Relaxed structures: InAlPSb

One point defect at a time was put into InAlPSb: In-on-Al antisite; Sb vacancy. The perfect cell has 32 atoms. Its lattice was held, and the atoms relaxed.

A neutral In-on-Al antisite in InAlPSb (Pmm2), 32-atom cell, relaxed in PBEsol (VASP):
{"group": "Fmm2", "cell": {"a": 16.82, "b": 17.098, "c": 12.008}, "sites": [["Al", "4a", 0, 0, 0.7371], ["Al", "8b", 0.25, 0.25, 0.2371], ["Al", "8c", 0, 0.2477, 0.7358], ["Al", "8d", 0.2476, 0, 0.7355], ["In", "4a", 0, 0, 0.2411], ["In", "16e", 0.1264, 0.1256, 0.5155], ["In", "16e", 0.1264, 0.1259, 0.0123], ["P", "8d", 0.1236, 0, 0.6338], ["P", "8d", 0.1316, 0, 0.1285], ["P", "16e", 0.1255, 0.2496, 0.135], ["Sb", "8c", 0, 0.1241, 0.866], ["Sb", "8c", 0, 0.1323, 0.3715], ["Sb", "16e", 0.2493, 0.1248, 0.3636]]}

A neutral Sb vacancy in InAlPSb (Pmm2), 32-atom cell, spin-polarized, relaxed in PBEsol (VASP):
{"group": "Fmm2", "cell": {"a": 16.82, "b": 17.098, "c": 12.008}, "sites": [["Al", "8c", 0, 0.085, 0.3519], ["Al", "8c", 0, 0.1345, 0.8707], ["Al", "16e", 0.2468, 0.1227, 0.3616], ["In", "8d", 0.0878, 0, 0.644], ["In", "8d", 0.137, 0, 0.1281], ["In", "16e", 0.1213, 0.2477, 0.6419], ["P", "16e", 0.1239, 0.1245, 0.7658], ["P", "16e", 0.1245, 0.1225, 0.2537], ["Sb", "4a", 0, 0, 0.9917], ["Sb", "8b", 0.25, 0.25, 0.4905], ["Sb", "8c", 0, 0.2253, 0.4821], ["Sb", "8d", 0.2248, 0, 0.4955]]}
